Computed properties of CaV7O12 (Im-3)

CaV7O12 was built from CaMn7O12 (Im-3) by replacing Mn by Zn, then replacing Zn by V.

The geometry is from PBEsol (VASP, 520 eV cutoff) under symmetry constraints. Single-point runs followed with r2SCAN (VASP). Values from the machine-learned potential SevenNet-0 follow a separate relaxation.

Computing times, on virtual CPUs of a shared Intel Xeon server
Method | k-points | One run
PBEsol (VASP) | 6×6×6 | 2.2 min on 8 CPUs
r2SCAN (VASP) | 6×6×6 | 7.2 min on 12 CPUs
SevenNet-0 | n/a | under 1 s on 1 CPU
One run is the wall time to compute the 20-atom cell from scratch, at fixed geometry with those k-points, plus any analysis of its bands, orbitals and charges, which differs between methods.

A machine-learned potential finds that this structure, once disturbed, distorts and gains at least 44 meV per atom. PBEsol often misses the gap of magnetic compounds like this one. Optical values are for the mean permittivity over polarisations, from direct transitions, broadened by 0.1 eV or more, and lack excitons, local fields and phonons. They have a k-mesh of their own (8×8×8), which can leave them a few per cent off. Free electrons have Gaussian fillings of 0.2 eV here, and an assumed damping of 0.1 eV. In tests on transparent crystals, the index at 589 nm was typically 11% too high in PBEsol and 6% too high in r2SCAN. In tests on known metals, the reflectance of orange or red light was typically 5 points off, but up to 30 in coloured ones such as copper and gold. Where d or f shells are partly filled, semilocal DFT can put their empty levels several eV too low, or make an insulator a metal, and the spectrum is then far off. In tests on known crystals, the index and extinction at 193 nm were typically 0.1 off, and at times 0.6. The density of states is a broadened average over interpolated bands, and can be 20% or more from the value at the Fermi level itself. The spins were started parallel, and another order may lie lower.

Cubic, Im-3 (No. 204), with a = 7.363 Å
O 24g (0, 0.308, 0.184)
Ca 2a (0, 0, 0)
V 6b (0, 0, 1/2), 8c (1/4, 1/4, 1/4)

Property | PBEsol | SevenNet-0 | r2SCAN
Formation energy (eV/atom) | −2.336 | n/a | n/a
Spin moment per atom (μB) | 0.65 | n/a | 0.65
Volume per atom (Å³) | 9.98 | 10.90 | n/a
Reflectance at 589 nm (%) | 14.4 | n/a | 5.3
Refractive index at 589 nm | 2.19 | n/a | 1.56
Extinction coefficient at 193 nm | 1.14 | n/a | 1.25
Density of states within 0.4 eV of E_F (states/eV per atom) | 0.77 | n/a | 0.50

It has no band gap in PBEsol, and the states at the Fermi level are mainly V d. PBEsol+DMFT in the program w2dynamics has no result, as its Monte Carlo chains stayed in different states.

At 0 K, SevenNet-0 finds it unstable, with imaginary vibration at the zone centre (down to 176i cm⁻¹).